Relaxed structures: Y8P3Te4Se

In Y8P3Te4Se, one Y atom in 16 (next to 3 P and 3 Te) was replaced by Zr, La or Lu. All runs used one cell of 32 atoms, in which the atoms and the lattice relaxed.

Y8P3Te4Se (R-3m), relaxed in r2SCAN:
{"group": "R-3m", "cell": {"a": 8.278, "c": 21.147}, "sites": [["P", "9d", 0, 0.5, 0.5], ["Se", "3b", 0, 0, 0.5], ["Te", "3a", 0, 0, 0], ["Te", "9e", 0, 0.5, 0], ["Y", "6c", 0, 0, 0.2363], ["Y", "18h", 0.0116, 0.5058, 0.7629]]}

Y8P3Te4Se (R-3m), relaxed in PBEsol:
{"group": "R-3m", "cell": {"a": 8.156, "c": 20.907}, "sites": [["P", "9d", 0, 0.5, 0.5], ["Se", "3b", 0, 0, 0.5], ["Te", "3a", 0, 0, 0], ["Te", "9e", 0, 0.5, 0], ["Y", "6c", 0, 0, 0.2367], ["Y", "18h", 0.0102, 0.5051, 0.7626]]}

Y8P3Te4Se (R-3m), relaxed in HSE06:
{"group": "R-3m", "cell": {"a": 8.238, "c": 21.097}, "sites": [["P", "9d", 0, 0.5, 0.5], ["Se", "3b", 0, 0, 0.5], ["Te", "3a", 0, 0, 0], ["Te", "9e", 0, 0.5, 0], ["Y", "6c", 0, 0, 0.2364], ["Y", "18h", 0.0114, 0.5057, 0.7629]]}

Y8P3Te4Se (R-3m), relaxed in HISS:
{"group": "R-3m", "cell": {"a": 8.242, "c": 21.07}, "sites": [["P", "9d", 0, 0.5, 0.5], ["Se", "3b", 0, 0, 0.5], ["Te", "3a", 0, 0, 0], ["Te", "9e", 0, 0.5, 0], ["Y", "6c", 0, 0, 0.2363], ["Y", "18h", 0.0117, 0.5059, 0.7629]]}

Zr substituting for Y (next to 3 P and 3 Te) in Y8P3Te4Se (R-3m), 1 in 16, relaxed in r2SCAN:
{"group": "R3m", "cell": {"a": 8.25, "c": 42.149}, "sites": [["P", "9b", 0.002, 0.501, 0.7503], ["P", "9b", 0.1681, 0.3362, 0.5823], ["Se", "3a", 0, 0, 0.2499], ["Se", "3a", 0, 0, 0.7498], ["Te", "3a", 0, 0, 0.0002], ["Te", "3a", 0, 0, 0.4996], ["Te", "9b", 0.0123, 0.5062, 0.5013], ["Te", "9b", 0.1668, 0.3336, 0.3329], ["Y", "3a", 0, 0, 0.1197], ["Y", "3a", 0, 0, 0.3817], ["Y", "3a", 0, 0, 0.6166], ["Y", "9b", 0.0103, 0.5051, 0.1186], ["Y", "9b", 0.016, 0.508, 0.6179], ["Y", "9b", 0.1718, 0.3437, 0.7147], ["Y", "9b", 0.172, 0.344, 0.2139], ["Zr", "3a", 0, 0, 0.8866]]}

Zr substituting for Y (next to 3 P and 3 Te) in Y8P3Te4Se (R-3m), 1 in 16, relaxed in PBEsol:
{"group": "R3m", "cell": {"a": 8.127, "c": 41.668}, "sites": [["P", "9b", 0.0024, 0.5012, 0.7504], ["P", "9b", 0.1684, 0.3369, 0.5823], ["Se", "3a", 0, 0, 0.2499], ["Se", "3a", 0, 0, 0.7498], ["Te", "3a", 0, 0, 0.0001], ["Te", "3a", 0, 0, 0.4997], ["Te", "9b", 0.0145, 0.5073, 0.5014], ["Te", "9b", 0.167, 0.334, 0.3329], ["Y", "3a", 0, 0, 0.1201], ["Y", "3a", 0, 0, 0.3816], ["Y", "3a", 0, 0, 0.6167], ["Y", "9b", 0.0095, 0.5048, 0.1187], ["Y", "9b", 0.0136, 0.5068, 0.6181], ["Y", "9b", 0.1712, 0.3424, 0.2138], ["Y", "9b", 0.1714, 0.3428, 0.7146], ["Zr", "3a", 0, 0, 0.886]]}

Zr substituting for Y (next to 3 P and 3 Te) in Y8P3Te4Se (R-3m), 1 in 16, relaxed in HSE06:
{"group": "R3m", "cell": {"a": 8.208, "c": 42.036}, "sites": [["P", "9b", 0.0027, 0.5014, 0.7511], ["P", "9b", 0.1678, 0.3356, 0.583], ["Se", "3a", 0, 0, 0.2502], ["Se", "3a", 0, 0, 0.7501], ["Te", "3a", 0, 0, 0.5004], ["Te", "3a", 0, 0, 0.9998], ["Te", "9b", 0.0001, 0.5001, 0.0005], ["Te", "9b", 0.1736, 0.3473, 0.8319], ["Y", "3a", 0, 0, 0.3835], ["Y", "3a", 0, 0, 0.6183], ["Y", "3a", 0, 0, 0.8802], ["Y", "9b", 0.0099, 0.505, 0.6186], ["Y", "9b", 0.0104, 0.5052, 0.1195], ["Y", "9b", 0.1716, 0.3432, 0.2147], ["Y", "9b", 0.1748, 0.3495, 0.7155], ["Zr", "3a", 0, 0, 0.1133]]}

Zr substituting for Y (next to 3 P and 3 Te) in Y8P3Te4Se (R-3m), 1 in 16, relaxed in HISS:
{"group": "R3m", "cell": {"a": 8.21, "c": 41.995}, "sites": [["P", "9b", 0.0024, 0.5012, 0.7511], ["P", "9b", 0.1678, 0.3355, 0.583], ["Se", "3a", 0, 0, 0.2502], ["Se", "3a", 0, 0, 0.7501], ["Te", "3a", 0, 0, 0.5004], ["Te", "3a", 0, 0, 0.9998], ["Te", "9b", 0.1667, 0.3333, 0.3338], ["Te", "9b", 0.1734, 0.3468, 0.832], ["Y", "3a", 0, 0, 0.3835], ["Y", "3a", 0, 0, 0.6183], ["Y", "3a", 0, 0, 0.8802], ["Y", "9b", 0.01, 0.505, 0.6186], ["Y", "9b", 0.0107, 0.5053, 0.1195], ["Y", "9b", 0.1716, 0.3433, 0.2147], ["Y", "9b", 0.1751, 0.3502, 0.7155], ["Zr", "3a", 0, 0, 0.1131]]}

La substituting for Y (next to 3 P and 3 Te) in Y8P3Te4Se (R-3m), 1 in 16, relaxed in r2SCAN:
{"group": "R3m", "cell": {"a": 8.31, "c": 42.467}, "sites": [["La", "3a", 0, 0, 0.1201], ["P", "9b", 0.0014, 0.5007, 0.2504], ["P", "9b", 0.1698, 0.3396, 0.0821], ["Se", "3a", 0, 0, 0.25], ["Se", "3a", 0, 0, 0.7497], ["Te", "3a", 0, 0, 0.4997], ["Te", "3a", 0, 0, 0.9999], ["Te", "9b", 0.0107, 0.5054, 0.5014], ["Te", "9b", 0.1675, 0.335, 0.333], ["Y", "3a", 0, 0, 0.3804], ["Y", "3a", 0, 0, 0.6181], ["Y", "3a", 0, 0, 0.8833], ["Y", "9b", 0.0116, 0.5058, 0.6187], ["Y", "9b", 0.0122, 0.5061, 0.118], ["Y", "9b", 0.1724, 0.3447, 0.7145], ["Y", "9b", 0.1728, 0.3457, 0.2149]]}

La substituting for Y (next to 3 P and 3 Te) in Y8P3Te4Se (R-3m), 1 in 16, relaxed in PBEsol:
{"group": "R3m", "cell": {"a": 8.186, "c": 41.973}, "sites": [["La", "3a", 0, 0, 0.1204], ["P", "9b", 0.0017, 0.5009, 0.2504], ["P", "9b", 0.1694, 0.3389, 0.0821], ["Se", "3a", 0, 0, 0.25], ["Se", "3a", 0, 0, 0.7498], ["Te", "3a", 0, 0, 0.4998], ["Te", "3a", 0, 0, 0.9999], ["Te", "9b", 0.0119, 0.5059, 0.5013], ["Te", "9b", 0.1675, 0.335, 0.333], ["Y", "3a", 0, 0, 0.3803], ["Y", "3a", 0, 0, 0.6183], ["Y", "3a", 0, 0, 0.8833], ["Y", "9b", 0.0101, 0.505, 0.6188], ["Y", "9b", 0.0114, 0.5057, 0.1182], ["Y", "9b", 0.1716, 0.3431, 0.7143], ["Y", "9b", 0.1719, 0.3439, 0.2147]]}

La substituting for Y (next to 3 P and 3 Te) in Y8P3Te4Se (R-3m), 1 in 16, relaxed in HSE06:
{"group": "R3m", "cell": {"a": 8.268, "c": 42.365}, "sites": [["La", "3a", 0, 0, 0.88], ["P", "9b", 0.0063, 0.5031, 0.2512], ["P", "9b", 0.1674, 0.3348, 0.083], ["Se", "3a", 0, 0, 0.2503], ["Se", "3a", 0, 0, 0.75], ["Te", "3a", 0, 0, 0.0001], ["Te", "3a", 0, 0, 0.5003], ["Te", "9b", 0.0018, 0.5009, 0.0004], ["Te", "9b", 0.1723, 0.3445, 0.832], ["Y", "3a", 0, 0, 0.1167], ["Y", "3a", 0, 0, 0.3819], ["Y", "3a", 0, 0, 0.6195], ["Y", "9b", 0.0113, 0.5057, 0.6188], ["Y", "9b", 0.0119, 0.5059, 0.1184], ["Y", "9b", 0.1724, 0.3447, 0.7147], ["Y", "9b", 0.1727, 0.3453, 0.2153]]}

La substituting for Y (next to 3 P and 3 Te) in Y8P3Te4Se (R-3m), 1 in 16, relaxed in HISS:
{"group": "R3m", "cell": {"a": 8.272, "c": 42.319}, "sites": [["La", "3a", 0, 0, 0.1199], ["P", "9b", 0.0014, 0.5007, 0.2504], ["P", "9b", 0.1701, 0.3401, 0.0821], ["Se", "3a", 0, 0, 0.25], ["Se", "3a", 0, 0, 0.7497], ["Te", "3a", 0, 0, 0.4997], ["Te", "3a", 0, 0, 0.9999], ["Te", "9b", 0.0109, 0.5055, 0.5014], ["Te", "9b", 0.1676, 0.3352, 0.333], ["Y", "3a", 0, 0, 0.3805], ["Y", "3a", 0, 0, 0.6181], ["Y", "3a", 0, 0, 0.8833], ["Y", "9b", 0.0117, 0.5058, 0.6186], ["Y", "9b", 0.012, 0.506, 0.118], ["Y", "9b", 0.1726, 0.3452, 0.7145], ["Y", "9b", 0.1728, 0.3456, 0.2149]]}

Lu substituting for Y (next to 3 P and 3 Te) in Y8P3Te4Se (R-3m), 1 in 16, relaxed in r2SCAN:
{"group": "R3m", "cell": {"a": 8.266, "c": 42.227}, "sites": [["Lu", "3a", 0, 0, 0.1173], ["P", "9b", 0.0036, 0.5018, 0.7505], ["P", "9b", 0.1669, 0.3339, 0.5832], ["Se", "3a", 0, 0, 0.25], ["Se", "3a", 0, 0, 0.7501], ["Te", "3a", 0, 0, 0], ["Te", "3a", 0, 0, 0.5001], ["Te", "9b", 0.0009, 0.5005, 0.0002], ["Te", "9b", 0.1691, 0.3381, 0.8327], ["Y", "3a", 0, 0, 0.3825], ["Y", "3a", 0, 0, 0.6182], ["Y", "3a", 0, 0, 0.8813], ["Y", "9b", 0.0116, 0.5058, 0.1188], ["Y", "9b", 0.0117, 0.5059, 0.6185], ["Y", "9b", 0.1723, 0.3446, 0.7148], ["Y", "9b", 0.1724, 0.3447, 0.2147]]}

Lu substituting for Y (next to 3 P and 3 Te) in Y8P3Te4Se (R-3m), 1 in 16, relaxed in PBEsol:
{"group": "R3m", "cell": {"a": 8.145, "c": 41.748}, "sites": [["Lu", "3a", 0, 0, 0.8826], ["P", "9b", 0.0007, 0.5004, 0.7501], ["P", "9b", 0.1682, 0.3364, 0.5828], ["Se", "3a", 0, 0, 0.2499], ["Se", "3a", 0, 0, 0.75], ["Te", "3a", 0, 0, 0.4999], ["Te", "3a", 0, 0, 0], ["Te", "9b", 0.0053, 0.5027, 0.5006], ["Te", "9b", 0.1671, 0.3342, 0.3332], ["Y", "3a", 0, 0, 0.119], ["Y", "3a", 0, 0, 0.3816], ["Y", "3a", 0, 0, 0.6178], ["Y", "9b", 0.0101, 0.5051, 0.6186], ["Y", "9b", 0.0103, 0.5051, 0.1187], ["Y", "9b", 0.1716, 0.3432, 0.2144], ["Y", "9b", 0.1718, 0.3437, 0.7146]]}

Lu substituting for Y (next to 3 P and 3 Te) in Y8P3Te4Se (R-3m), 1 in 16, relaxed in HSE06:
{"group": "R3m", "cell": {"a": 8.229, "c": 42.141}, "sites": [["Lu", "3a", 0, 0, 0.1175], ["P", "9b", 0.0027, 0.5013, 0.7504], ["P", "9b", 0.1669, 0.3338, 0.5832], ["Se", "3a", 0, 0, 0.25], ["Se", "3a", 0, 0, 0.7501], ["Te", "3a", 0, 0, 0], ["Te", "3a", 0, 0, 0.5001], ["Te", "9b", 0.0008, 0.5004, 0.0001], ["Te", "9b", 0.1687, 0.3374, 0.8329], ["Y", "3a", 0, 0, 0.3823], ["Y", "3a", 0, 0, 0.6182], ["Y", "3a", 0, 0, 0.8814], ["Y", "9b", 0.0113, 0.5056, 0.1187], ["Y", "9b", 0.0115, 0.5057, 0.6185], ["Y", "9b", 0.1722, 0.3444, 0.7149], ["Y", "9b", 0.1723, 0.3446, 0.2148]]}

Lu substituting for Y (next to 3 P and 3 Te) in Y8P3Te4Se (R-3m), 1 in 16, relaxed in HISS:
{"group": "R3m", "cell": {"a": 8.231, "c": 42.089}, "sites": [["Lu", "3a", 0, 0, 0.1174], ["P", "9b", 0.0029, 0.5014, 0.7504], ["P", "9b", 0.1669, 0.3338, 0.5832], ["Se", "3a", 0, 0, 0.25], ["Se", "3a", 0, 0, 0.7501], ["Te", "3a", 0, 0, 0], ["Te", "3a", 0, 0, 0.5001], ["Te", "9b", 0.0008, 0.5004, 0.0001], ["Te", "9b", 0.1687, 0.3374, 0.8329], ["Y", "3a", 0, 0, 0.3824], ["Y", "3a", 0, 0, 0.6181], ["Y", "3a", 0, 0, 0.8814], ["Y", "9b", 0.0116, 0.5058, 0.1187], ["Y", "9b", 0.0118, 0.5059, 0.6185], ["Y", "9b", 0.1723, 0.3447, 0.7149], ["Y", "9b", 0.1724, 0.3448, 0.2148]]}
